Relaxed structures: PtPdSi2

The amount of Ge in PtPdSi2 was varied, by putting it in place of one Si atom (site 1 of 2) in cells of 32, 16 and 8 atoms. In each cell the atoms and the lattice relaxed.

Ge substituting for Si (site 1 of 2) in PtPdSi2 (P21/m), 6.25% Ge, relaxed in r2SCAN (VASP):
32
Lattice="-5.5855 0 -6.0119 5.6087 0 -6.0336 5.5971 -7.1407 -0.0109" pbc="T T T"
Pt 0.021 -0.885 -10.867
Pd 2.836 -4.464 -10.197
Si 6.613 -6.248 -9.531
Si 1.005 -2.671 -9.509
Si 4.627 -4.471 -8.561
Si -0.97 -0.885 -8.55
Pd 2.787 -6.248 -7.929
Pd 8.417 -6.248 -7.908
Pd 2.811 -2.703 -7.877
Pt 5.638 -6.248 -7.242
Pt 0.013 -2.676 -7.202
Pt 5.61 -2.68 -7.213
Si 1.776 -4.463 -6.506
Si 7.4 -4.459 -6.514
Si -3.821 -0.892 -6.495
Si 1.803 -0.897 -6.503
Si 9.423 -6.248 -5.573
Si 3.83 -2.676 -5.557
Ge 3.8 -6.248 -5.54
Si -1.767 -2.68 -5.546
Pt 0.01 -4.471 -4.844
Pt 5.629 -4.433 -4.846
Pt 0.032 -0.922 -4.835
Pd 2.824 -0.891 -4.175
Pd 2.789 -4.394 -4.133
Pd -2.808 -0.962 -4.123
Si 6.58 -6.248 -3.522
Si 0.994 -2.685 -3.486
Si 4.613 -4.456 -2.541
Si -0.984 -0.899 -2.53
Pd 2.799 -2.653 -1.854
Pt 5.594 -6.248 -1.194

Ge substituting for Si (site 1 of 2) in PtPdSi2 (P21/m), 6.25% Ge, relaxed in PBEsol (VASP):
32
Lattice="-5.5522 0 -5.9715 5.5696 0 -5.9878 5.5609 -7.1253 -0.0081" pbc="T T T"
Pt 0 -0.884 -10.8
Pd 2.792 -4.452 -10.112
Si 6.57 -6.235 -9.469
Si 0.996 -2.667 -9.449
Si 4.589 -4.462 -8.487
Si -0.972 -0.882 -8.479
Pd 2.787 -6.235 -7.881
Pd 8.378 -6.235 -7.859
Pd 2.809 -2.695 -7.831
Pt 5.614 -6.235 -7.172
Pt 0.025 -2.67 -7.138
Pt 5.586 -2.674 -7.147
Si 1.771 -4.453 -6.471
Si 7.358 -4.45 -6.477
Si -3.79 -0.89 -6.463
Si 1.797 -0.894 -6.469
Ge 3.762 -6.235 -5.485
Si 9.351 -6.235 -5.515
Si -1.767 -2.672 -5.495
Si 3.794 -2.671 -5.503
Pt -0.009 -4.46 -4.821
Pt 5.575 -4.424 -4.822
Pt 0.014 -0.92 -4.814
Pd 2.75 -4.388 -4.093
Pd -2.811 -0.956 -4.085
Pd 2.783 -0.892 -4.132
Si 6.541 -6.235 -3.504
Si 0.987 -2.677 -3.469
Si 4.579 -4.447 -2.511
Si -0.982 -0.897 -2.503
Pd 2.801 -2.649 -1.851
Pt 5.574 -6.235 -1.171

Ge substituting for Si (site 1 of 2) in PtPdSi2 (P21/m), 12.5% Ge, relaxed in r2SCAN (VASP):
16
Lattice="-5.6211 -3.5657 0.0103 5.6211 -3.5657 -0.0103 -0.011 3.5657 6.04" pbc="T T T"
Ge -1.809 -2.674 0.495
Si 3.838 -2.674 0.456
Pt 0.021 -4.491 1.193
Pt 0.021 -0.858 1.193
Pd 2.803 -0.959 1.886
Pd -2.818 -0.824 1.896
Si 0.97 -2.674 2.532
Si -4.606 -2.674 2.552
Si -1.003 -0.881 3.5
Si 4.618 -0.902 3.49
Pd -2.807 -2.674 4.167
Pd 2.769 -2.674 4.162
Pt -0.016 -2.674 4.847
Pt 0.019 0.891 4.828
Si -3.853 -0.906 5.566
Si 1.768 -0.877 5.555

Ge substituting for Si (site 1 of 2) in PtPdSi2 (P21/m), 12.5% Ge, relaxed in PBEsol (VASP):
16
Lattice="-5.5857 -3.5568 0.0079 5.5857 -3.5568 -0.0079 -0.0084 3.5568 5.9963" pbc="T T T"
Ge -1.808 -2.668 0.506
Si 3.806 -2.668 0.464
Pt 0.006 -4.48 1.171
Pt 0.006 -0.855 1.171
Pd 2.766 -0.956 1.883
Pd -2.82 -0.823 1.891
Si -4.571 -2.668 2.523
Si 0.964 -2.668 2.506
Si -0.999 -0.876 3.483
Si 4.587 -0.902 3.475
Pd -2.767 -2.668 4.124
Pd 2.774 -2.668 4.124
Pt 0.004 -2.668 4.823
Pt 0.034 0.889 4.809
Si -3.817 -0.904 5.511
Si 1.768 -0.874 5.503

Ge substituting for Si (site 1 of 2) in PtPdSi2 (P21/m), 25% Ge, relaxed in r2SCAN (VASP):
8
Lattice="0 -3.5841 0 -5.6383 0 0.0138 0.0147 0 -6.057" pbc="T T T"
Ge -1.791 -2.688 -5.565
Pt -5.583 -0.896 -4.837
Pd -2.827 -0.896 -4.123
Si -4.624 -2.688 -3.503
Si -0.996 -0.896 -2.548
Pd -2.828 -2.688 -1.881
Pt -5.614 -2.688 -1.214
Si -3.869 -0.896 -0.488

Ge substituting for Si (site 1 of 2) in PtPdSi2 (P21/m), 25% Ge, relaxed in PBEsol (VASP):
8
Lattice="0 -3.5762 0 -5.6016 0 0.011 0.0118 0 -6.0098" pbc="T T T"
Ge -1.793 -2.682 -5.511
Pt -5.564 -0.894 -4.816
Pd -2.831 -0.894 -4.084
Si -4.594 -2.682 -3.486
Si -0.994 -0.894 -2.519
Pd -2.789 -2.682 -1.879
Pt -5.562 -2.682 -1.191
Si -3.834 -0.894 -0.499
